Relaxed structures: Ba2O

In Ba2O, every O atom was replaced by N, S or Se. Each began in the structure of Ba2O, and the atoms and the lattice relaxed within its symmetry.

Ba2O (P4/nmm), relaxed in LDA (VASP):
{"group": "P4/nmm", "origin": 2, "cell": {"a": 5.001, "c": 8.935}, "sites": [["Ba", "2a", 0.25, 0.75, 0], ["Ba", "2c", 0.25, 0.25, 0.6404], ["O", "2c", 0.25, 0.25, 0.9083]]}

Ba2O (P4/nmm), relaxed in optPBE-vdW (VASP):
{"group": "P4/nmm", "origin": 2, "cell": {"a": 5.17, "c": 9.162}, "sites": [["Ba", "2a", 0.25, 0.75, 0], ["Ba", "2c", 0.25, 0.25, 0.6427], ["O", "2c", 0.25, 0.25, 0.9115]]}

Ba2O (P4/nmm), relaxed in OFR2 (VASP):
{"group": "P4/nmm", "origin": 2, "cell": {"a": 5.053, "c": 9.434}, "sites": [["Ba", "2a", 0.25, 0.75, 0], ["Ba", "2c", 0.25, 0.25, 0.6533], ["O", "2c", 0.25, 0.25, 0.9102]]}

Ba2N (P4/nmm), unstable to distortion according to a learned potential, relaxed in r2SCAN (our DFT code):
{"group": "P4/nmm", "origin": 2, "cell": {"a": 5.124, "c": 10.353}, "sites": [["Ba", "2a", 0.25, 0.75, 0], ["Ba", "2c", 0.25, 0.25, 0.6703], ["N", "2c", 0.25, 0.25, 0.893]]}

Ba2N (P4/nmm), unstable to distortion according to a learned potential, relaxed in PBEsol (our DFT code):
{"group": "P4/nmm", "origin": 2, "cell": {"a": 5.045, "c": 10.053}, "sites": [["Ba", "2a", 0.25, 0.75, 0], ["Ba", "2c", 0.25, 0.25, 0.6634], ["N", "2c", 0.25, 0.25, 0.8909]]}

Ba2N (P4/nmm), unstable to distortion according to a learned potential, relaxed in LDA (VASP):
{"group": "P4/nmm", "origin": 2, "cell": {"a": 4.971, "c": 9.836}, "sites": [["Ba", "2a", 0.25, 0.75, 0], ["Ba", "2c", 0.25, 0.25, 0.6571], ["N", "2c", 0.25, 0.25, 0.8882]]}

Ba2N (P4/nmm), unstable to distortion according to a learned potential, relaxed in optPBE-vdW (VASP):
{"group": "P4/nmm", "origin": 2, "cell": {"a": 5.154, "c": 10.03}, "sites": [["Ba", "2a", 0.25, 0.75, 0], ["Ba", "2c", 0.25, 0.25, 0.6593], ["N", "2c", 0.25, 0.25, 0.8909]]}

Ba2N (P4/nmm), unstable to distortion according to a learned potential, relaxed in r2SCAN+SOC (our DFT code):
{"group": "P4/nmm", "origin": 2, "cell": {"a": 5.124, "c": 10.348}, "sites": [["Ba", "2a", 0.25, 0.75, 0], ["Ba", "2c", 0.25, 0.25, 0.6702], ["N", "2c", 0.25, 0.25, 0.893]]}

Ba2N (P4/nmm), held on the lattice of Ba2O, relaxed in r2SCAN (our DFT code):
{"group": "P4/nmm", "origin": 2, "cell": {"a": 5.107, "c": 9.599}, "sites": [["Ba", "2a", 0.25, 0.75, 0], ["Ba", "2c", 0.25, 0.25, 0.6513], ["N", "2c", 0.25, 0.25, 0.8888]]}

Ba2N (P4/nmm), held on the lattice of Ba2O, relaxed in PBEsol (our DFT code):
{"group": "P4/nmm", "origin": 2, "cell": {"a": 5.054, "c": 9.258}, "sites": [["Ba", "2a", 0.25, 0.75, 0], ["Ba", "2c", 0.25, 0.25, 0.643], ["N", "2c", 0.25, 0.25, 0.8875]]}

Ba2N (P4/nmm), held on the lattice of Ba2O, relaxed in optPBE-vdW (VASP):
{"group": "P4/nmm", "origin": 2, "cell": {"a": 5.169, "c": 9.168}, "sites": [["Ba", "2a", 0.25, 0.75, 0], ["Ba", "2c", 0.25, 0.25, 0.6372], ["N", "2c", 0.25, 0.25, 0.8877]]}
